Gd2Cu4Ge3Si (P4mm)

The starting structure is that of Eu2Cu4GeSi3 (P4mm), with Eu replaced by Gd, Si replaced by Ge, and Ge replaced by Si.

Method
VASP relaxed the atoms and the lattice in PBE+U, with PBE PAW potentials (Si, Cu, Ge_d, Gd), a 520 eV cutoff, Gaussian smearing of 0.1 eV, U = 6 eV on Gd f and 5×5×3 k-points along the computed cell's own vectors. The spins are collinear and spin–orbit coupling is left out, so no moment has an orbital part. An atom's moment is the part within a sphere round it, so the atoms' moments needn't add up to the cell's. In a test, a search of spin orders like the one below ended with antiparallel spins for three in four known antiferromagnets, and with parallel ones for seven in eight ferromagnets.

Computing times, on virtual CPUs of a shared server
Method | k-points | Work | Runs | Total CPU time
PBE+U (VASP) | 5×5×3 | 1 cell of 20 atoms, relaxed | 9 | 41 h
A total includes any relaxation, mostly from another method's geometry, and further runs for band edges, spin states, other properties or references, whose cells and meshes can differ.

The PBE+U formation energy is against the pure elements, each relaxed by the same method, and has no fitted corrections. In a test on known compounds, such values lay typically 0.05 eV per atom from measured enthalpies, and over 0.18 in one case of ten. It doesn't show whether the crystal is stable against other compounds.

Structure
The crystal is tetragonal (P4mm). Its 20-atom cell in fractional coordinates:
a, b, c = 5.77, 5.77, 10.251 Å; α, β, γ = 90°, 90°, 90°
Si 0.5 0 0.8776
Si 0 0.5 0.8776
Cu 0.75 0.25 0.7563
Cu 0.75 0.75 0.2479
Cu 0.75 0.75 0.7563
Cu 0.75 0.25 0.2479
Cu 0.25 0.75 0.7563
Cu 0.25 0.25 0.2479
Cu 0.25 0.25 0.7563
Cu 0.25 0.75 0.2479
Ge 0 0 0.3794
Ge 0 0 0.6219
Ge 0.5 0 0.1145
Ge 0.5 0.5 0.3794
Ge 0.5 0.5 0.6219
Ge 0 0.5 0.1145
Gd 0 0 0.9965
Gd 0.5 0 0.5017
Gd 0.5 0.5 0.9965
Gd 0 0.5 0.5017

Spin moments in μB, in the same order of atoms:
PBE+U: 0.00 0.00 0.00 0.00 0.00 0.00 0.00 0.00 0.00 0.00 0.00 0.00 0.00 0.00 0.00 0.00 6.90 6.91 −6.90 −6.91

Results
Property | Method and value
Net spin moment of the 20-atom cell | PBE+U gives 0.00 μB
Formation energy | PBE+U gives −0.513 eV/atom
Volume | PBE+U gives 17.07 Å³ per atom

In PBE+U the state given has antiparallel spins that cancel, and no gap or one of under 0.1 eV. Its spins started with sizes of 7 μB on Gd. The cell was doubled to hold this order. The crystal was first relaxed from a start with parallel spins, and two other patterns of signs were then tried at that geometry. The lower lay 2 meV per atom of Gd below the first state, so it was relaxed in its turn and is the one given. The first had parallel spins, with a net moment of 28.16 μB for this cell. So small a difference leaves the true order open. The relaxation kept the symmetry of the atoms and their starting spins. Any distortions of under 0.02 Å were then averaged out.